Computed properties of YZrC2 (P4/mmm)

This crystal was derived from YZrN2 (P4/mmm) by replacing N by C.

Method
The geometry is from r2SCAN (our DFT code, 500 eV cutoff) under symmetry constraints. Values from PBEsol (our DFT code) follow a separate relaxation.

Computing times, on virtual CPUs of a shared AMD EPYC server
Method | k-points | One run
r2SCAN (our DFT code) | 11×11×8 | 20 s on 1 CPU
PBEsol (our DFT code) | 11×11×8 | 12 s on 1 CPU
OFR2 (VASP) | 11×11×8 | not given
r2SCAN+D3(BJ) (our DFT code) | 11×11×8 | 11 s on 1 CPU
HSE06 (our DFT code) | 9×9×7 | 36 s on 2 CPUs
HISS (our DFT code) | 9×9×7 | 34 s on 2 CPUs
RPA@r2SCAN (VASP) | n/a | not given
One run is the wall time to compute the 4-atom cell from scratch, at fixed geometry with those k-points, plus any analysis of its bands, orbitals and charges, which differs between methods. The RPA's time for a cell covers about twenty starts of its program, on the primitive cell and several k-meshes, which count as one run.

The formation energy's elemental references include diamond-cubic C. The plasma energy is the unscreened one, from the bands' slopes on the Fermi surface, which was sampled on a fine grid of its own, and not on the k-mesh. It is not the plasmon's energy, which is shifted by transitions between bands. Among metals that have been measured, Drude fits to optical data mostly come within 10% of such values for simple and noble metals. They are up to about 40% lower for transition metals and their compounds, and lower still for strongly correlated ones. The mean over directions is a root mean square. The resistivity is only the part that phonons cause in a perfect, ordered crystal, by the Boltzmann equation with harmonic phonons and no thermal expansion. In tests, half of 74 compounds measured 1.1 to 2 times r2SCAN's value, or 1.2 to 2.1 times PBEsol's, in part from their defects. A quarter measured more, carbides often several times as much, and a few about a third less than was computed. The mean over directions is the inverse of the mean conductivity, and is near a polycrystal's value.

Structure
data_YZrC2
_symmetry_space_group_name_H-M 'P4/mmm'
_symmetry_Int_Tables_number 123
_cell_length_a 3.446
_cell_length_b 3.446
_cell_length_c 4.887
_cell_angle_alpha 90
_cell_angle_beta 90
_cell_angle_gamma 90
loop_
_atom_site_label
_atom_site_fract_x
_atom_site_fract_y
_atom_site_fract_z
C1 0 0 0.5
C2 0.5 0.5 0
Y1 0 0 0
Zr1 0.5 0.5 0.5

Properties
Property | Method and value
Formation energy (eV/atom) | r2SCAN gives −0.547, PBEsol gives −0.422
Volume per atom (Å³) | r2SCAN gives 14.51, PBEsol gives 14.06
Resistivity from phonons at 300 K (mean over directions), in μΩ cm | r2SCAN gives 20.1, PBEsol gives 11.7
Drude plasma energy (mean over directions), in eV | r2SCAN gives 5.78, PBEsol gives 5.75

It has no band gap in r2SCAN. It has none in HSE06 or HISS either.

Stability
At 0 K, r2SCAN finds no imaginary vibration in a supercell of 192 atoms, though the machine-learned potential MACE-MPA-0 finds it unstable, with imaginary vibration at the zone centre (down to 65i cm⁻¹). The RPA's numerical error is about 5 meV per atom in a crystal with a clear gap and 15 in one without, or at times three times that, so it doesn't resolve smaller differences. In RPA@r2SCAN (VASP), at the r2SCAN geometry, this crystal's formation energy from the elements is −0.508 eV/atom.